Relaxed structures: La2Ni2Ga

Films of La2Ni2Ga were cut with (100) or (110) faces. Each has the bulk's composition, and bare surfaces. Indices refer to the conventional cell of the ordered crystal (Cmmm). The in-plane lattice was held at the bulk's, and all atoms relaxed.

La2Ni2Ga (Cmmm), relaxed in r2SCAN+SOC:
{"group": "Cmmm", "cell": {"a": 3.95, "b": 13.93, "c": 3.91}, "sites": [["Ga", "2c", 0, 0.5, 0.5], ["La", "4i", 0, 0.1295, 0], ["Ni", "4j", 0, 0.3037, 0.5]]}

The (100) surface of La2Ni2Ga (Cmmm), 9.8 Å film, relaxed in r2SCAN:
25
Lattice="3.91 0 0 0 13.9353 0 0 0 20.8563" pbc="T T F"
La 0 4.884 6.478
La 0 9.052 6.478
Ga 1.955 0 6.606
Ni 1.955 2.45 6.783
Ni 1.955 11.485 6.783
Ga 1.955 6.968 8.068
Ni 1.955 4.378 8.322
Ni 1.955 9.558 8.322
La 0 1.875 8.56
La 0 12.06 8.56
Ga 1.955 0 10.428
Ni 1.955 3.103 10.428
La 0 5.324 10.428
La 0 8.611 10.428
Ni 1.955 10.832 10.428
La 0 1.875 12.296
La 0 12.06 12.296
Ni 1.955 4.378 12.534
Ni 1.955 9.558 12.534
Ga 1.955 6.968 12.788
Ni 1.955 2.45 14.073
Ni 1.955 11.485 14.073
Ga 1.955 0 14.25
La 0 4.884 14.379
La 0 9.052 14.379

The (100) surface of La2Ni2Ga (Cmmm), 9.8 Å film, relaxed in PBEsol:
25
Lattice="3.8593 0 0 0 13.6071 0 0 0 20.8563" pbc="T T F"
La 0 4.746 6.487
La 0 8.861 6.487
Ga 1.93 0 6.614
Ni 1.93 2.442 6.751
Ni 1.93 11.165 6.751
Ga 1.93 6.804 8.127
Ni 1.93 4.3 8.361
Ni 1.93 9.307 8.361
La 0 1.837 8.559
La 0 11.77 8.559
Ga 1.93 0 10.428
Ni 1.93 2.896 10.428
La 0 5.158 10.428
La 0 8.449 10.428
Ni 1.93 10.711 10.428
La 0 1.837 12.297
La 0 11.77 12.297
Ni 1.93 4.3 12.495
Ni 1.93 9.307 12.495
Ga 1.93 6.804 12.729
Ni 1.93 2.442 14.105
Ni 1.93 11.165 14.105
Ga 1.93 0 14.242
La 0 4.746 14.37
La 0 8.861 14.37

The (100) surface of La2Ni2Ga (Cmmm), 9.8 Å film, relaxed in r2SCAN+SOC:
25
Lattice="3.909 0 0 0 13.9313 0 0 0 20.8563" pbc="T T F"
La 0 4.884 6.476
La 0 9.047 6.476
Ga 1.955 0 6.606
Ni 1.955 2.452 6.778
Ni 1.955 11.48 6.778
Ga 1.955 6.966 8.069
Ni 1.955 4.374 8.323
Ni 1.955 9.557 8.323
La 0 1.875 8.558
La 0 12.057 8.558
Ga 1.955 0 10.428
Ni 1.955 3.096 10.428
La 0 5.321 10.428
La 0 8.61 10.428
Ni 1.955 10.835 10.428
La 0 1.875 12.298
La 0 12.057 12.298
Ni 1.955 4.374 12.533
Ni 1.955 9.557 12.533
Ga 1.955 6.966 12.787
Ni 1.955 2.452 14.078
Ni 1.955 11.48 14.078
Ga 1.955 0 14.251
La 0 4.884 14.38
La 0 9.047 14.38

The (110) surface of La2Ni2Ga (Cmmm), 11.3 Å film, relaxed in r2SCAN:
15
Lattice="3.91 0 0 0 7.2419 0 0 0 23.3324" pbc="T T F"
La 0 1.726 6.533
Ni 1.955 4.129 7.377
Ga 1.955 6.595 7.896
Ni 1.955 1.85 8.308
La 0 4.316 9.227
La 0 0.681 10.301
Ni 1.955 3.061 11.006
Ga 1.955 5.571 11.666
Ni 1.955 0.838 12.326
La 0 3.219 13.031
La 0 6.825 14.106
Ni 1.955 2.05 15.024
Ga 1.955 4.546 15.436
Ni 1.955 7.013 15.956
La 0 2.174 16.8

The (110) surface of La2Ni2Ga (Cmmm), 11.3 Å film, relaxed in PBEsol:
15
Lattice="3.8593 0 0 0 7.0814 0 0 0 23.3324" pbc="T T F"
La 0 1.791 6.595
Ni 1.93 4.056 7.371
Ga 1.93 6.487 7.905
Ni 1.93 1.84 8.432
La 0 4.251 9.266
La 0 0.653 10.327
Ni 1.93 2.923 10.905
Ga 1.93 5.447 11.666
Ni 1.93 0.89 12.427
La 0 3.16 13.005
La 0 6.644 14.066
Ni 1.93 1.973 14.901
Ga 1.93 4.408 15.427
Ni 1.93 6.839 15.961
La 0 2.022 16.737

The (110) surface of La2Ni2Ga (Cmmm), 11.3 Å film, relaxed in r2SCAN+SOC:
15
Lattice="3.909 0 0 0 7.2402 0 0 0 23.3324" pbc="T T F"
La 0 1.732 6.532
Ni 1.955 4.13 7.372
Ga 1.955 6.597 7.895
Ni 1.955 1.853 8.313
La 0 4.317 9.226
La 0 0.681 10.301
Ni 1.955 3.059 11.002
Ga 1.955 5.569 11.666
Ni 1.955 0.84 12.33
La 0 3.217 13.031
La 0 6.822 14.107
Ni 1.955 2.046 15.02
Ga 1.955 4.541 15.438
Ni 1.955 7.008 15.961
La 0 2.167 16.801
